Relaxed structures: Sc2S3

One point defect at a time was put into Sc2S3: Sc vacancy (site 1 of 3); Sc vacancy (site 3 of 3); Sc interstitial. The perfect cell has 30 atoms. Its lattice was held, and the atoms relaxed.

A neutral Sc vacancy (site 1 of 3) in Sc2S3 (R-3), 30-atom cell, relaxed in r2SCAN (VASP):
{"group": "P-3", "cell": {"a": 6.43, "c": 18.273}, "sites": [["S", "6g", 0.0146, 0.3331, 0.9124], ["S", "6g", 0.0176, 0.3513, 0.2445], ["S", "6g", 0.0242, 0.6781, 0.4215], ["Sc", "1b", 0, 0, 0.5], ["Sc", "2c", 0, 0, 0.1663], ["Sc", "2d", "1/3", "2/3", 0.1502], ["Sc", "2d", "1/3", "2/3", 0.3317], ["Sc", "2d", "1/3", "2/3", 0.5141], ["Sc", "2d", "1/3", "2/3", 0.8339]]}

A neutral Sc vacancy (site 1 of 3) in Sc2S3 (R-3), 30-atom cell, relaxed in PBEsol (VASP):
{"group": "P-3", "cell": {"a": 6.35, "c": 18.112}, "sites": [["S", "6g", 0.0147, 0.333, 0.9142], ["S", "6g", 0.0167, 0.3503, 0.2442], ["S", "6g", 0.0228, 0.678, 0.4208], ["Sc", "1b", 0, 0, 0.5], ["Sc", "2c", 0, 0, 0.1652], ["Sc", "2d", "1/3", "2/3", 0.1498], ["Sc", "2d", "1/3", "2/3", 0.3305], ["Sc", "2d", "1/3", "2/3", 0.5128], ["Sc", "2d", "1/3", "2/3", 0.835]]}

A neutral Sc vacancy (site 3 of 3) in Sc2S3 (R-3), 30-atom cell, spin-polarized, relaxed in r2SCAN (VASP):
29
Lattice="-3.2152 -5.5689 0 3.2152 -5.5689 0 0 0 18.2735" pbc="T T T"
S 0.953 -9.355 1.602
S -2.148 -7.286 1.602
S 1.195 -5.635 1.602
Sc 0 -3.713 2.751
Sc 0 -7.425 3.017
Sc 0 0 3.272
S -0.956 -5.497 4.462
S 2.024 -3.648 4.462
S -1.068 -1.993 4.462
Sc 0 -3.713 6.061
S 1.069 -5.432 7.673
S -2.024 -3.778 7.673
S 0.955 -1.927 7.673
Sc 0 -7.425 8.841
Sc 0 0 9.106
Sc 0 -3.713 9.375
S -0.954 -9.213 10.535
S 2.026 -7.357 10.535
S -1.071 -5.705 10.535
Sc 0 -7.425 12.162
S 1.204 -8.958 13.793
S -1.93 -7.701 13.793
S 0.726 -5.616 13.793
Sc 0 -3.713 15.413
Sc 0 -7.425 15.543
S -1.111 -5.527 16.786
S 2.127 -3.767 16.786
S -1.016 -1.843 16.786
Sc 0 0 18.169

A neutral Sc vacancy (site 3 of 3) in Sc2S3 (R-3), 30-atom cell, spin-polarized, relaxed in PBEsol (VASP) (doubtful):
29
Lattice="-3.1751 -5.4994 0 3.1751 -5.4994 0 0 0 18.1115" pbc="T T T"
S 0.945 -9.226 1.573
S -2.112 -7.204 1.573
S 1.168 -5.567 1.573
Sc 0 -3.666 2.727
Sc 0 -7.333 2.981
Sc 0 0 3.199
S -0.954 -5.438 4.422
S 2.011 -3.607 4.422
S -1.057 -1.954 4.422
Sc 0 -3.666 5.969
S 1.062 -5.374 7.548
S -2.01 -3.732 7.548
S 0.948 -1.893 7.548
Sc 0 -7.333 8.728
Sc 0 0 8.974
Sc 0 -3.666 9.227
S -0.943 -9.104 10.396
S 2.006 -7.263 10.396
S -1.063 -5.63 10.396
Sc 0 -7.333 12.009
S 0.299 -5.474 13.656
S -1.715 -3.021 13.656
S 1.416 -2.504 13.656
Sc 0 -7.333 15.483
Sc 0 -3.666 15.462
S -1.01 -5.491 16.791
S 2.085 -3.629 16.791
S -1.075 -1.879 16.791
Sc 0 0 17.972

A neutral Sc interstitial in Sc2S3 (R-3), 30-atom cell, spin-polarized, relaxed in r2SCAN (VASP):
31
Lattice="-3.2152 -5.5689 0 3.2152 -5.5689 0 0 0 18.2735" pbc="T T T"
Sc 0 -3.713 0
Sc 0 0 0.018
S 1.115 -5.551 1.55
S -2.15 -3.759 1.55
S 1.034 -1.828 1.55
Sc 0 -3.713 3.021
Sc 0 -7.425 3.1
Sc 0 0 3.231
S -1.011 -5.545 4.519
S 2.093 -3.672 4.519
S -1.082 -1.92 4.519
Sc 0 -3.713 6.109
S 1.075 -5.438 7.704
S -2.031 -3.781 7.704
S 0.956 -1.919 7.704
Sc 0 -7.425 8.858
Sc 0 0 9.135
Sc 0 -3.713 9.38
S -0.961 -9.211 10.571
S 2.027 -7.364 10.571
S -1.066 -5.7 10.571
Sc 0 -7.425 12.128
S 1.014 -9.178 13.787
S -2.025 -7.427 13.787
S 1.011 -5.671 13.787
Sc 0 -3.713 15.063
Sc 0 0 15.059
Sc 0 -7.425 15.43
S -1.132 -5.474 16.707
S 2.092 -3.812 16.707
S -0.96 -1.852 16.707

A neutral Sc interstitial in Sc2S3 (R-3), 30-atom cell, spin-polarized, relaxed in PBEsol (VASP):
31
Lattice="-3.1751 -5.4994 0 3.1751 -5.4994 0 0 0 18.1115" pbc="T T T"
Sc 0 -3.666 -0.001
Sc 0 0 0.019
S 1.094 -5.483 1.532
S -2.12 -3.705 1.532
S 1.026 -1.811 1.532
Sc 0 -3.666 3.01
Sc 0 -7.333 3.075
Sc 0 0 3.19
S -1.005 -5.481 4.494
S 2.074 -3.629 4.494
S -1.069 -1.888 4.494
Sc 0 -3.666 6.064
S 1.066 -5.379 7.621
S -2.017 -3.733 7.621
S 0.95 -1.886 7.621
Sc 0 -7.333 8.803
Sc 0 0 9.055
Sc 0 -3.666 9.279
S -0.955 -9.106 10.487
S 2.013 -7.273 10.487
S -1.058 -5.619 10.487
Sc 0 -7.333 12.021
S 1.007 -9.077 13.648
S -2.015 -7.332 13.648
S 1.008 -5.588 13.648
Sc 0 -3.666 14.934
Sc 0 0 14.936
Sc 0 -7.333 15.261
S -1.113 -5.414 16.568
S 2.07 -3.756 16.568
S -0.957 -1.829 16.568
